Computed properties of Y2Sc6Sb7As (Imm2)

This crystal was modelled from YSc3Sb4 (Cmmm) by replacing 12.5% of the Sb by As in an ordered pattern.

How was it computed?
The geometry is from r2SCAN (VASP, 450 eV cutoff) under symmetry constraints. Values from PBEsol (VASP) and the machine-learned potential SevenNet-l3i5 follow a separate relaxation.

Computing times, on virtual CPUs of a shared Intel Xeon server
Method | k-points | One run
r2SCAN (VASP) | 5×5×5 | not given
r2SCAN (GPAW) | 5×5×5 | 1.8 h on 8 CPUs
PBEsol (VASP) | 5×5×5 | not given
TM (VASP) | 5×5×5 | not given
HSE06 (VASP) | 3×3×3 | not given
SevenNet-l3i5 | n/a | 1.1 s on 1 CPU
One run is the wall time to compute the 16-atom cell from scratch, at fixed geometry with those k-points, plus any analysis of its bands, orbitals and charges, which differs between methods.

Where are the atoms?
The crystal is orthorhombic (Imm2). Its primitive cell in extended XYZ format, in Å:
16
Lattice="0 0 8.3771 4.1855 -5.9345 4.1886 4.1855 5.9345 4.1886" pbc="T T T"
Sc 4.121 0 8.455
Sc 4.121 0 12.488
Sc 2.106 2.893 10.471
Sc 6.276 -2.967 10.471
Sc 2.106 -2.893 10.471
Sc 6.276 2.967 10.471
Y 0.054 0 8.418
Y 0.054 0 4.148
As 2.155 0 10.471
Sb 2.19 0 6.283
Sb 6.2 0 10.471
Sb 6.181 0 6.283
Sb 4.189 -2.906 8.373
Sb 4.189 -2.906 4.193
Sb 4.189 2.906 8.373
Sb 4.189 2.906 4.193

Y has 1 As at 2.94 and 5 Sb at 3.02 to 3.10 Å.

What is known of its stability?
At 0 K, SevenNet-l3i5 finds no imaginary vibration at the zone centre. Its r2SCAN energy of mixing from YSc3Sb4 and YSc3As4 in the Cmmm structure is +13 meV/atom.

What does the calculation predict?
Property | r2SCAN | PBEsol | SevenNet-l3i5
Formation energy (eV/atom) | −1.229 | −1.062 | −1.038
Volume per atom (Å³) | 26.01 | 24.93 | 26.11
Bulk modulus (GPa) | n/a | n/a | 62

It has no band gap in r2SCAN.